Relaxed structures from a DFT study of Sb on In's site in InN (P63mc)

They can include metastable forms and reference structures, such as a clean host or a free molecule. Learned potentials proposed many of the starting structures, and made any amorphous part.

A periodic cell (In35N36Sb, charge +2), relaxed in r2SCAN:
72
Lattice="10.6423 0 0 5.3212 9.2165 0 0 0 11.4437" pbc="T T T"
In 3.585 2.081 0.003
In 7.078 2.084 0
In 8.839 5.138 0
In 12.465 5.136 0.002
In 7.095 8.156 0
In 10.655 8.2 0.005
In 14.212 8.156 -0.001
N 10.646 2.049 2.025
N 3.547 2.049 2.153
N 7.099 2.051 2.15
N 5.321 5.117 2.156
N 8.867 5.119 2.151
N 12.42 5.117 2.152
N 7.094 8.19 2.151
N 10.645 8.193 2.165
N 14.196 8.19 2.15
In 8.834 1.002 2.85
In 1.81 1.001 2.851
In 5.324 1.023 2.859
In 3.553 4.098 2.864
In 7.09 4.099 2.862
In 10.642 4.138 2.851
In 5.322 7.159 2.861
In 8.873 7.169 2.86
In 12.416 7.169 2.858
N 1.773 1.03 5.003
N 5.329 1.03 5.024
N 8.884 1.03 5.001
N 3.552 4.096 5.028
N 7.105 4.098 5.026
N 10.649 4.09 5.003
N 5.33 7.172 5.025
N 8.875 7.171 5.024
N 12.427 7.17 5.023
In 3.555 2.051 5.709
In 7.103 2.053 5.708
In 10.65 2.051 5.703
In 5.329 5.122 5.707
In 8.875 5.124 5.708
In 12.425 5.124 5.709
In 7.102 8.193 5.709
In 10.652 8.197 5.705
In 14.199 8.194 5.707
N 3.543 2.039 7.893
N 7.104 2.041 7.893
N 10.645 2.044 7.88
N 5.322 5.114 7.877
N 8.877 5.115 7.892
N 12.411 5.114 7.893
N 7.098 8.194 7.892
N 10.646 8.189 7.875
N 14.193 8.195 7.891
In 1.771 1.021 8.529
In 8.875 1.022 8.528
In 10.643 4.087 8.528
In 5.324 1.013 8.556
In 3.553 4.095 8.557
In 7.092 4.097 8.557
In 5.323 7.157 8.557
In 8.879 7.17 8.554
In 12.412 7.17 8.555
N 5.332 1.025 10.735
N 3.555 4.099 10.729
N 7.105 4.103 10.728
N 5.333 7.17 10.729
N 8.884 7.176 10.734
N 12.423 7.175 10.735
N 1.67 1.091 10.783
N 8.987 1.089 10.78
N 10.651 3.974 10.782
Sb 10.648 2.053 11.438
In 5.33 5.123 11.435

A periodic cell (In69N70Sb, charge +2), relaxed in r2SCAN:
140
Lattice="10.6423 6.1444 -5.7219 3.5474 12.2887 5.7219 12.4161 -3.0722 5.7219" pbc="T T T"
N 10.643 8.193 -3.713
N 8.877 5.125 -3.575
N 12.412 5.123 -3.574
In 7.093 4.094 -2.877
In 10.644 4.087 -2.865
In 8.838 7.151 -2.877
In 12.448 7.15 -2.878
N 1.66 1.088 -0.673
N 7.098 4.098 -0.712
N 10.646 4.097 -0.703
N 14.198 4.1 -0.705
N 17.765 4.096 -0.709
N 8.882 7.176 -0.73
N 12.405 7.176 -0.731
N 15.962 7.169 -0.71
N 10.645 10.227 -0.731
N 14.193 10.242 -0.705
N 12.416 13.31 -0.709
In 10.636 2.049 -0.016
In 3.571 2.075 -0.006
In 7.085 2.05 -0.023
In 14.191 2.051 -0.019
In 5.332 5.127 -0.019
In 8.872 5.122 -0.018
In 12.419 5.124 -0.02
In 15.972 5.123 -0.019
In 19.489 5.151 -0.005
In 7.098 8.194 -0.018
In 10.644 8.194 0.001
In 14.188 8.195 -0.016
In 17.726 8.201 -0.016
In 8.874 11.266 -0.02
In 12.418 11.262 -0.015
In 15.968 11.268 -0.011
In 14.192 14.322 -0.015
N 3.541 2.053 2.146
N 7.088 2.051 2.147
N 1.775 5.113 2.147
N 5.319 5.12 2.148
N 8.868 5.123 2.15
N 12.416 5.127 2.148
N 19.518 5.126 2.149
N 7.097 8.192 2.149
N 21.284 8.188 2.15
N 8.874 11.262 2.148
N 5.32 -1.022 2.157
N 10.644 2.048 2.168
N 14.186 2.047 2.166
N 17.742 2.051 2.152
N 15.966 5.12 2.152
N 10.641 8.192 2.159
N 14.186 8.191 2.152
N 17.737 8.191 2.154
N 12.413 11.264 2.152
N 15.962 11.265 2.161
N 19.512 11.262 2.154
N 10.643 14.34 2.152
N 14.187 14.339 2.154
N 17.735 14.34 2.153
In 5.325 1.023 2.845
In 8.858 1.031 2.833
In 12.415 1.022 2.793
In 15.97 1.028 2.833
In 7.095 4.1 2.841
In 10.643 4.106 2.837
In 14.187 4.105 2.835
In 17.733 4.097 2.845
In 5.323 7.168 2.841
In 8.867 7.168 2.849
In 15.96 7.17 2.844
In 23.059 7.206 2.844
In 7.103 10.238 2.835
In 14.187 10.239 2.843
In 17.737 10.24 2.844
In 21.283 10.249 2.849
In 8.874 13.307 2.834
In 12.415 13.31 2.845
In 15.963 13.315 2.845
In 19.507 13.311 2.844
In 17.743 16.38 2.848
In 3.557 4.102 2.857
In 12.416 7.171 2.851
In 19.502 7.176 2.857
In 10.645 10.24 2.851
N 10.756 -1.983 5.049
N 12.416 0.895 5.049
N 8.868 1.025 5.005
N 15.964 1.023 5.004
N 7.098 4.097 5.011
N 10.655 4.077 5.011
N 14.174 4.073 5.008
N 17.741 4.097 5.01
N 5.324 7.17 5.011
N 8.868 7.167 5.018
N 12.415 7.163 5.022
N 15.96 7.16 5.019
N 19.514 7.17 5.019
N 3.55 10.238 5.004
N 10.639 10.24 5.022
N 14.186 10.238 5.02
N 17.741 10.236 5.021
N 21.292 10.245 5.018
N 7.085 10.26 5.009
N 8.842 13.309 5.008
N 12.408 13.313 5.02
N 15.962 13.318 5.021
N 19.514 13.314 5.02
N 23.073 13.335 5.013
Sb 12.416 -1.023 5.699
In 10.604 2.058 5.717
In 14.226 2.055 5.716
In 8.869 5.118 5.705
In 12.415 5.121 5.711
In 15.96 5.111 5.699
In 7.093 8.194 5.704
In 10.64 8.191 5.709
In 14.188 8.189 5.704
In 17.734 8.187 5.704
In 5.311 11.227 5.715
In 8.869 11.262 5.71
In 12.412 11.265 5.704
In 15.963 11.265 5.679
In 19.514 11.265 5.703
In 23.065 11.27 5.704
In 21.286 14.338 5.706
In 24.848 14.302 5.715
N 12.417 5.119 7.88
N 15.962 5.113 7.868
N 10.639 8.191 7.88
N 14.191 8.197 7.89
N 17.737 8.195 7.889
N 12.42 11.264 7.89
N 15.964 11.266 7.87
N 19.507 11.263 7.888
In 14.193 10.243 8.515
In 17.734 10.242 8.515
In 14.191 4.1 8.569
In 12.41 7.168 8.562
In 15.964 7.156 8.554
In 10.639 10.236 8.562

A periodic cell (In35N36Sb, charge +2), relaxed in HSE06:
72
Lattice="10.6423 0 0 5.3212 9.2165 0 0 0 11.4437" pbc="T T T"
In 3.582 2.081 0.003
In 7.077 2.081 0.003
In 8.841 5.136 0.002
In 12.462 5.133 0.003
In 7.093 8.159 0.001
In 10.653 8.198 0.006
In 14.211 8.159 0.003
N 10.645 2.048 2.003
N 3.549 2.05 2.152
N 7.099 2.05 2.153
N 5.322 5.118 2.155
N 8.867 5.117 2.152
N 12.42 5.116 2.152
N 7.094 8.188 2.151
N 10.645 8.191 2.166
N 14.196 8.19 2.153
In 1.81 1.001 2.845
In 8.836 1.002 2.849
In 10.643 4.135 2.847
In 5.323 1.02 2.861
In 3.554 4.098 2.865
In 7.09 4.099 2.866
In 5.323 7.159 2.865
In 8.873 7.169 2.861
In 12.416 7.169 2.862
N 1.775 1.03 4.997
N 5.33 1.03 5.025
N 8.883 1.03 5
N 3.553 4.098 5.027
N 7.105 4.098 5.028
N 10.65 4.092 4.998
N 5.329 7.173 5.027
N 8.875 7.17 5.025
N 12.427 7.17 5.026
In 3.556 2.052 5.708
In 7.103 2.054 5.71
In 10.651 2.052 5.692
In 5.329 5.123 5.71
In 8.875 5.124 5.709
In 12.425 5.123 5.709
In 7.102 8.194 5.707
In 10.651 8.197 5.708
In 14.2 8.194 5.71
N 3.542 2.04 7.892
N 7.105 2.041 7.895
N 10.645 2.045 7.87
N 5.323 5.117 7.88
N 8.878 5.114 7.893
N 12.41 5.114 7.893
N 7.098 8.197 7.891
N 10.645 8.19 7.879
N 14.193 8.198 7.894
In 1.769 1.025 8.523
In 8.879 1.026 8.526
In 10.644 4.086 8.524
In 5.323 1.016 8.559
In 3.552 4.095 8.557
In 7.093 4.097 8.559
In 5.324 7.16 8.558
In 8.877 7.17 8.556
In 12.413 7.169 8.558
N 5.33 1.026 10.739
N 3.553 4.099 10.731
N 7.106 4.1 10.733
N 5.331 7.172 10.732
N 8.88 7.174 10.738
N 12.424 7.173 10.739
N 1.666 1.093 10.78
N 8.994 1.095 10.783
N 10.649 3.963 10.782
Sb 10.653 2.05 11.426
In 5.329 5.123 11.433

A periodic cell (In35N36Sb, charge +1, net moment 1 μB), relaxed in HSE06:
72
Lattice="10.6423 0 0 5.3212 9.2165 0 0 0 11.4437" pbc="T T T"
In 3.587 2.081 0.005
In 7.082 2.079 0.004
In 8.845 5.135 0.004
In 12.467 5.135 0.005
In 7.097 8.159 0.004
In 10.656 8.198 0.01
In 14.213 8.16 0.005
N 10.653 2.048 2.019
N 3.556 2.05 2.157
N 7.106 2.051 2.156
N 5.331 5.119 2.162
N 8.875 5.119 2.154
N 12.428 5.118 2.156
N 7.102 8.189 2.155
N 10.652 8.192 2.171
N 14.203 8.19 2.156
In 1.817 1.002 2.85
In 5.33 1.022 2.864
In 8.842 1.002 2.852
In 3.561 4.098 2.867
In 7.099 4.098 2.867
In 10.65 4.136 2.851
In 5.33 7.16 2.866
In 8.879 7.168 2.865
In 12.423 7.168 2.863
N 1.78 1.029 5.002
N 5.334 1.029 5.028
N 8.888 1.029 5.004
N 3.559 4.097 5.031
N 7.11 4.098 5.03
N 10.655 4.091 5.003
N 5.335 7.172 5.029
N 8.88 7.17 5.029
N 12.432 7.169 5.027
In 3.561 2.051 5.712
In 7.108 2.052 5.713
In 10.656 2.051 5.699
In 5.335 5.122 5.712
In 8.881 5.123 5.712
In 12.431 5.123 5.712
In 7.108 8.194 5.712
In 10.657 8.196 5.71
In 14.205 8.194 5.712
N 3.549 2.043 7.895
N 7.11 2.045 7.895
N 10.651 2.049 7.875
N 5.329 5.12 7.882
N 8.883 5.117 7.894
N 12.418 5.117 7.894
N 7.104 8.199 7.894
N 10.651 8.193 7.88
N 14.199 8.199 7.894
In 1.775 1.026 8.531
In 8.882 1.026 8.532
In 10.65 4.09 8.532
In 5.329 1.017 8.563
In 3.559 4.098 8.562
In 7.098 4.099 8.563
In 5.329 7.162 8.564
In 8.883 7.172 8.561
In 12.418 7.172 8.562
N 5.332 1.024 10.742
N 3.558 4.1 10.734
N 7.107 4.1 10.735
N 5.333 7.17 10.736
N 8.883 7.175 10.742
N 12.425 7.175 10.741
N 1.674 1.092 10.783
N 8.991 1.09 10.783
N 10.655 3.97 10.783
Sb 10.654 2.051 11.434
In 5.334 5.123 11.44

A periodic cell (In35N36Sb, charge +2), relaxed in DD-RSH-CAM:
72
Lattice="10.6423 0 0 5.3212 9.2165 0 0 0 11.4437" pbc="T T T"
In 3.58 2.081 0.002
In 7.079 2.081 0.003
In 8.842 5.134 0.002
In 12.461 5.132 0.003
In 7.092 8.161 0.001
In 10.653 8.198 0.006
In 14.212 8.161 0.003
N 10.645 2.048 2
N 3.549 2.049 2.153
N 7.098 2.05 2.154
N 5.322 5.118 2.156
N 8.867 5.117 2.152
N 12.42 5.116 2.153
N 7.094 8.188 2.151
N 10.645 8.191 2.167
N 14.196 8.19 2.153
In 1.809 1.002 2.842
In 8.837 1.003 2.846
In 10.643 4.133 2.845
In 5.323 1.02 2.861
In 3.554 4.098 2.865
In 7.09 4.099 2.866
In 5.323 7.159 2.865
In 8.873 7.169 2.861
In 12.416 7.168 2.861
N 1.775 1.03 4.996
N 5.33 1.03 5.026
N 8.883 1.03 4.999
N 3.553 4.098 5.028
N 7.105 4.099 5.029
N 10.65 4.093 4.998
N 5.33 7.173 5.027
N 8.876 7.171 5.026
N 12.428 7.17 5.026
In 3.555 2.052 5.707
In 7.103 2.054 5.71
In 10.651 2.052 5.691
In 5.328 5.123 5.71
In 8.875 5.124 5.709
In 12.425 5.123 5.708
In 7.102 8.194 5.707
In 10.651 8.197 5.708
In 14.2 8.194 5.709
N 3.542 2.039 7.892
N 7.105 2.041 7.895
N 10.645 2.045 7.869
N 5.322 5.116 7.88
N 8.878 5.114 7.894
N 12.41 5.114 7.893
N 7.098 8.197 7.892
N 10.645 8.19 7.88
N 14.192 8.198 7.894
In 1.768 1.025 8.524
In 8.88 1.026 8.527
In 10.644 4.084 8.524
In 5.323 1.016 8.559
In 3.552 4.095 8.557
In 7.093 4.096 8.559
In 5.324 7.161 8.558
In 8.877 7.17 8.557
In 12.413 7.169 8.559
N 5.33 1.026 10.74
N 3.554 4.099 10.731
N 7.106 4.101 10.733
N 5.331 7.172 10.732
N 8.88 7.174 10.739
N 12.424 7.173 10.74
N 1.664 1.095 10.78
N 8.996 1.096 10.784
N 10.649 3.96 10.783
Sb 10.653 2.05 11.426
In 5.329 5.123 11.433

A periodic cell (In35N36Sb, charge +1, net moment 1 μB), relaxed in DD-RSH-CAM:
72
Lattice="10.6423 0 0 5.3212 9.2165 0 0 0 11.4437" pbc="T T T"
In 3.586 2.081 0.005
In 7.083 2.079 0.004
In 8.845 5.133 0.003
In 12.467 5.134 0.004
In 7.096 8.16 0.004
In 10.656 8.198 0.011
In 14.214 8.161 0.004
N 10.653 2.048 2.014
N 3.556 2.05 2.157
N 7.106 2.051 2.156
N 5.33 5.118 2.162
N 8.875 5.118 2.154
N 12.428 5.117 2.156
N 7.102 8.189 2.155
N 10.652 8.192 2.172
N 14.203 8.19 2.156
In 1.816 1.002 2.848
In 10.65 4.135 2.849
In 5.33 1.022 2.863
In 8.843 1.002 2.85
In 3.56 4.097 2.867
In 7.099 4.098 2.867
In 5.33 7.16 2.866
In 8.879 7.168 2.864
In 12.423 7.168 2.863
N 1.78 1.029 5.002
N 5.334 1.03 5.028
N 8.888 1.03 5.003
N 3.559 4.097 5.031
N 7.11 4.098 5.031
N 10.655 4.091 5.003
N 5.335 7.173 5.029
N 8.88 7.17 5.029
N 12.432 7.17 5.028
In 3.561 2.051 5.712
In 7.108 2.052 5.713
In 10.656 2.051 5.699
In 5.335 5.123 5.712
In 8.881 5.123 5.712
In 12.431 5.123 5.712
In 7.108 8.194 5.711
In 10.657 8.196 5.709
In 14.205 8.194 5.712
N 3.549 2.043 7.896
N 7.11 2.044 7.896
N 10.651 2.049 7.876
N 5.329 5.119 7.882
N 8.883 5.117 7.895
N 12.417 5.117 7.895
N 7.104 8.199 7.895
N 10.651 8.193 7.88
N 14.199 8.199 7.895
In 1.774 1.027 8.531
In 8.883 1.027 8.532
In 10.65 4.089 8.532
In 5.329 1.017 8.563
In 3.559 4.098 8.562
In 7.098 4.098 8.563
In 5.329 7.162 8.563
In 8.883 7.171 8.561
In 12.418 7.172 8.562
N 5.332 1.025 10.742
N 3.558 4.1 10.734
N 7.108 4.1 10.735
N 5.334 7.171 10.736
N 8.884 7.175 10.742
N 12.426 7.175 10.741
N 1.67 1.095 10.785
N 8.995 1.093 10.784
N 10.655 3.966 10.785
Sb 10.655 2.051 11.435
In 5.334 5.123 11.439
